Relaxed structures: MgAs2

In MgAs2, one Mg atom in 16 was replaced by Li or Be. All runs used one cell of 48 atoms, in which the atoms and the lattice relaxed.

MgAs2 (I4122), relaxed in r2SCAN+D3(BJ)-ATM:
{"group": "I4_122", "cell": {"a": 7.882, "c": 4.584}, "sites": [["As", "8f", 0.0552, 0.25, 0.625], ["Mg", "4a", 0, 0, 0]]}

Li substituting for Mg in MgAs2 (I4122), 1 in 16, relaxed in r2SCAN:
{"group": "I222", "cell": {"a": 11.223, "b": 11.244, "c": 18.404}, "sites": [["As", "8k", 0.094, 0.1536, 0.8438], ["As", "8k", 0.0958, 0.1535, 0.5941], ["As", "8k", 0.0963, 0.3463, 0.7807], ["As", "8k", 0.0965, 0.346, 0.5312], ["As", "8k", 0.0966, 0.3459, 0.0318], ["As", "8k", 0.0968, 0.3474, 0.282], ["As", "8k", 0.0974, 0.1525, 0.093], ["As", "8k", 0.0979, 0.1538, 0.3441], ["Li", "2a", 0, 0, 0], ["Mg", "2c", 0, 0, 0.5], ["Mg", "4i", 0, 0, 0.2504], ["Mg", "4j", 0, 0.5, 0.1252], ["Mg", "4j", 0, 0.5, 0.3755], ["Mg", "8k", 0.248, 0.2473, 0.9377], ["Mg", "8k", 0.2483, 0.2502, 0.1873]]}

Li substituting for Mg in MgAs2 (I4122), 1 in 16, relaxed in PBEsol:
{"group": "I222", "cell": {"a": 11.093, "b": 11.106, "c": 18.391}, "sites": [["As", "8k", 0.096, 0.1516, 0.8436], ["As", "8k", 0.0977, 0.152, 0.5942], ["As", "8k", 0.0978, 0.3476, 0.7806], ["As", "8k", 0.0978, 0.1491, 0.0922], ["As", "8k", 0.098, 0.3467, 0.0319], ["As", "8k", 0.0982, 0.3478, 0.5312], ["As", "8k", 0.0986, 0.3488, 0.2818], ["As", "8k", 0.0994, 0.1522, 0.3442], ["Li", "2a", 0, 0, 0], ["Mg", "2c", 0, 0, 0.5], ["Mg", "4i", 0, 0, 0.2506], ["Mg", "4j", 0, 0.5, 0.1252], ["Mg", "4j", 0, 0.5, 0.3753], ["Mg", "8k", 0.2473, 0.2483, 0.1867], ["Mg", "8k", 0.248, 0.2474, 0.9376]]}

Li substituting for Mg in MgAs2 (I4122), 1 in 16, relaxed in r2SCAN+D3(BJ)-ATM:
{"group": "I222", "cell": {"a": 11.133, "b": 11.149, "c": 18.329}, "sites": [["As", "8k", 0.0949, 0.1525, 0.8438], ["As", "8k", 0.0966, 0.1527, 0.5941], ["As", "8k", 0.097, 0.347, 0.7808], ["As", "8k", 0.0973, 0.347, 0.5313], ["As", "8k", 0.0974, 0.3463, 0.0318], ["As", "8k", 0.0977, 0.3482, 0.2819], ["As", "8k", 0.098, 0.1509, 0.0927], ["As", "8k", 0.0988, 0.153, 0.3441], ["Li", "2a", 0, 0, 0], ["Mg", "2c", 0, 0, 0.5], ["Mg", "4i", 0, 0, 0.2505], ["Mg", "4j", 0, 0.5, 0.1251], ["Mg", "4j", 0, 0.5, 0.3754], ["Mg", "8k", 0.248, 0.247, 0.9377], ["Mg", "8k", 0.2482, 0.2497, 0.1871]]}

Be substituting for Mg in MgAs2 (I4122), 1 in 16, relaxed in r2SCAN:
{"group": "I222", "cell": {"a": 11.103, "b": 11.235, "c": 18.263}, "sites": [["As", "8k", 0.1392, 0.0864, 0.9131], ["As", "8k", 0.1485, 0.1027, 0.1557], ["As", "8k", 0.1503, 0.4033, 0.9685], ["As", "8k", 0.1528, 0.0951, 0.6561], ["As", "8k", 0.154, 0.0988, 0.4062], ["As", "8k", 0.1545, 0.4034, 0.2219], ["As", "8k", 0.1555, 0.4014, 0.7174], ["As", "8k", 0.1592, 0.404, 0.4684], ["Be", "2a", 0, 0, 0], ["Mg", "2c", 0, 0, 0.5], ["Mg", "4i", 0, 0, 0.2497], ["Mg", "4j", 0, 0.5, 0.1278], ["Mg", "4j", 0, 0.5, 0.3756], ["Mg", "8k", 0.2396, 0.2446, 0.8169], ["Mg", "8k", 0.2487, 0.2521, 0.0624]]}

Be substituting for Mg in MgAs2 (I4122), 1 in 16, relaxed in PBEsol:
{"group": "I222", "cell": {"a": 10.977, "b": 11.11, "c": 18.241}, "sites": [["As", "8k", 0.1367, 0.0863, 0.9138], ["As", "8k", 0.1463, 0.1056, 0.1555], ["As", "8k", 0.1483, 0.4018, 0.9684], ["As", "8k", 0.1512, 0.0963, 0.6561], ["As", "8k", 0.1526, 0.1008, 0.4059], ["As", "8k", 0.1533, 0.4013, 0.2225], ["As", "8k", 0.1545, 0.3998, 0.7174], ["As", "8k", 0.1579, 0.4027, 0.4681], ["Be", "2a", 0, 0, 0], ["Mg", "2c", 0, 0, 0.5], ["Mg", "4i", 0, 0, 0.2495], ["Mg", "4j", 0, 0.5, 0.1285], ["Mg", "4j", 0, 0.5, 0.3753], ["Mg", "8k", 0.2362, 0.2436, 0.8177], ["Mg", "8k", 0.2499, 0.2526, 0.0621]]}

Be substituting for Mg in MgAs2 (I4122), 1 in 16, relaxed in r2SCAN+D3(BJ)-ATM:
{"group": "I222", "cell": {"a": 11.019, "b": 11.143, "c": 18.192}, "sites": [["As", "8k", 0.1386, 0.0868, 0.9132], ["As", "8k", 0.1478, 0.1038, 0.1557], ["As", "8k", 0.1496, 0.4025, 0.9684], ["As", "8k", 0.152, 0.0959, 0.6561], ["As", "8k", 0.1532, 0.0996, 0.4061], ["As", "8k", 0.1538, 0.4025, 0.222], ["As", "8k", 0.1547, 0.4006, 0.7175], ["As", "8k", 0.1582, 0.4032, 0.4683], ["Be", "2a", 0, 0, 0], ["Mg", "2c", 0, 0, 0.5], ["Mg", "4i", 0, 0, 0.2496], ["Mg", "4j", 0, 0.5, 0.128], ["Mg", "4j", 0, 0.5, 0.3755], ["Mg", "8k", 0.2388, 0.2443, 0.8171], ["Mg", "8k", 0.249, 0.2522, 0.0623]]}
